Relaxed structures: Cu2CdGeSe4

Biaxial strain was applied to Cu2CdGeSe4 in the (001) plane. Positive strain is tensile. The atoms and the rest of the lattice relaxed, so that the only stress is the imposed one.

Cu2CdGeSe4 (I-42m), relaxed in PBEsol+D3(BJ) (GPAW):
{"group": "I-42m", "cell": {"a": 5.679, "c": 10.897}, "sites": [["Cd", "2a", 0, 0, 0], ["Cu", "4d", 0, 0.5, 0.25], ["Ge", "2b", 0, 0, 0.5], ["Se", "8i", 0.2334, 0.2334, 0.3633]]}

Cu2CdGeSe4 (I-42m), -2% biaxial strain in the (001) plane, relaxed in r2SCAN (VASP):
{"group": "I-42m", "cell": {"a": 5.661, "c": 11.38}, "sites": [["Cd", "2a", 0, 0, 0], ["Cu", "4d", 0, 0.5, 0.25], ["Ge", "2b", 0, 0, 0.5], ["Se", "8i", 0.231, 0.231, 0.3654]]}

Cu2CdGeSe4 (I-42m), -2% biaxial strain in the (001) plane, relaxed in PBEsol (Quantum ESPRESSO) (doubtful):
{"group": "I-42m", "cell": {"a": 5.617, "c": 11.307}, "sites": [["Cd", "2a", 0, 0, 0], ["Cu", "4d", 0, 0.5, 0.25], ["Ge", "2b", 0, 0, 0.5], ["Se", "8i", 0.2331, 0.2331, 0.3638]]}

Cu2CdGeSe4 (I-42m), -2% biaxial strain in the (001) plane, relaxed in PBEsol+D3(BJ) (GPAW):
{"group": "I-42m", "cell": {"a": 5.566, "c": 11.213}, "sites": [["Cd", "2a", 0, 0, 0], ["Cu", "4d", 0, 0.5, 0.25], ["Ge", "2b", 0, 0, 0.5], ["Se", "8i", 0.2339, 0.2339, 0.3642]]}

Cu2CdGeSe4 (I-42m), -1% biaxial strain in the (001) plane, relaxed in r2SCAN (VASP):
{"group": "I-42m", "cell": {"a": 5.719, "c": 11.232}, "sites": [["Cd", "2a", 0, 0, 0], ["Cu", "4d", 0, 0.5, 0.25], ["Ge", "2b", 0, 0, 0.5], ["Se", "8i", 0.2307, 0.2307, 0.365]]}

Cu2CdGeSe4 (I-42m), -1% biaxial strain in the (001) plane, relaxed in PBEsol (Quantum ESPRESSO) (doubtful):
{"group": "I-42m", "cell": {"a": 5.674, "c": 11.164}, "sites": [["Cd", "2a", 0, 0, 0], ["Cu", "4d", 0, 0.5, 0.25], ["Ge", "2b", 0, 0, 0.5], ["Se", "8i", 0.2328, 0.2328, 0.3633]]}

Cu2CdGeSe4 (I-42m), -1% biaxial strain in the (001) plane, relaxed in PBEsol+D3(BJ) (GPAW):
{"group": "I-42m", "cell": {"a": 5.623, "c": 11.056}, "sites": [["Cd", "2a", 0, 0, 0], ["Cu", "4d", 0, 0.5, 0.25], ["Ge", "2b", 0, 0, 0.5], ["Se", "8i", 0.2336, 0.2336, 0.3637]]}

Cu2CdGeSe4 (I-42m), +1% biaxial strain in the (001) plane, relaxed in r2SCAN (VASP):
{"group": "I-42m", "cell": {"a": 5.835, "c": 10.937}, "sites": [["Cd", "2a", 0, 0, 0], ["Cu", "4d", 0, 0.5, 0.25], ["Ge", "2b", 0, 0, 0.5], ["Se", "8i", 0.23, 0.23, 0.3642]]}

Cu2CdGeSe4 (I-42m), +1% biaxial strain in the (001) plane, relaxed in PBEsol (Quantum ESPRESSO) (doubtful):
{"group": "I-42m", "cell": {"a": 5.789, "c": 10.877}, "sites": [["Cd", "2a", 0, 0, 0], ["Cu", "4d", 0, 0.5, 0.25], ["Ge", "2b", 0, 0, 0.5], ["Se", "8i", 0.2323, 0.2323, 0.3625]]}

Cu2CdGeSe4 (I-42m), +1% biaxial strain in the (001) plane, relaxed in PBEsol+D3(BJ) (GPAW):
{"group": "I-42m", "cell": {"a": 5.736, "c": 10.738}, "sites": [["Cd", "2a", 0, 0, 0], ["Cu", "4d", 0, 0.5, 0.25], ["Ge", "2b", 0, 0, 0.5], ["Se", "8i", 0.2331, 0.2331, 0.3628]]}

Cu2CdGeSe4 (I-42m), +2% biaxial strain in the (001) plane, relaxed in r2SCAN (VASP):
{"group": "I-42m", "cell": {"a": 5.892, "c": 10.786}, "sites": [["Cd", "2a", 0, 0, 0], ["Cu", "4d", 0, 0.5, 0.25], ["Ge", "2b", 0, 0, 0.5], ["Se", "8i", 0.2297, 0.2297, 0.3638]]}

Cu2CdGeSe4 (I-42m), +2% biaxial strain in the (001) plane, relaxed in PBEsol (Quantum ESPRESSO) (doubtful):
{"group": "I-42m", "cell": {"a": 5.846, "c": 10.707}, "sites": [["Cd", "2a", 0, 0, 0], ["Cu", "4d", 0, 0.5, 0.25], ["Ge", "2b", 0, 0, 0.5], ["Se", "8i", 0.232, 0.232, 0.3619]]}

Cu2CdGeSe4 (I-42m), +2% biaxial strain in the (001) plane, relaxed in PBEsol+D3(BJ) (GPAW):
{"group": "I-42m", "cell": {"a": 5.793, "c": 10.575}, "sites": [["Cd", "2a", 0, 0, 0], ["Cu", "4d", 0, 0.5, 0.25], ["Ge", "2b", 0, 0, 0.5], ["Se", "8i", 0.2329, 0.2329, 0.3623]]}

Cu2CdGeSe4 (I-42m), +2% biaxial strain in the (001) plane, other dimensions held, relaxed in r2SCAN (VASP):
{"group": "I-42m", "cell": {"a": 5.892, "c": 11.085}, "sites": [["Cd", "2a", 0, 0, 0], ["Cu", "4d", 0, 0.5, 0.25], ["Ge", "2b", 0, 0, 0.5], ["Se", "8i", 0.2297, 0.2297, 0.3647]]}

Cu2CdGeSe4 (I-42m), +2% biaxial strain in the (001) plane, other dimensions held, relaxed in PBEsol (Quantum ESPRESSO) (doubtful):
{"group": "I-42m", "cell": {"a": 5.846, "c": 11.016}, "sites": [["Cd", "2a", 0, 0, 0], ["Cu", "4d", 0, 0.5, 0.25], ["Ge", "2b", 0, 0, 0.5], ["Se", "8i", 0.232, 0.232, 0.3627]]}

Cu2CdGeSe4 (I-42m), +2% biaxial strain in the (001) plane, other dimensions held, relaxed in PBEsol+D3(BJ) (GPAW):
{"group": "I-42m", "cell": {"a": 5.793, "c": 10.897}, "sites": [["Cd", "2a", 0, 0, 0], ["Cu", "4d", 0, 0.5, 0.25], ["Ge", "2b", 0, 0, 0.5], ["Se", "8i", 0.2328, 0.2328, 0.3631]]}
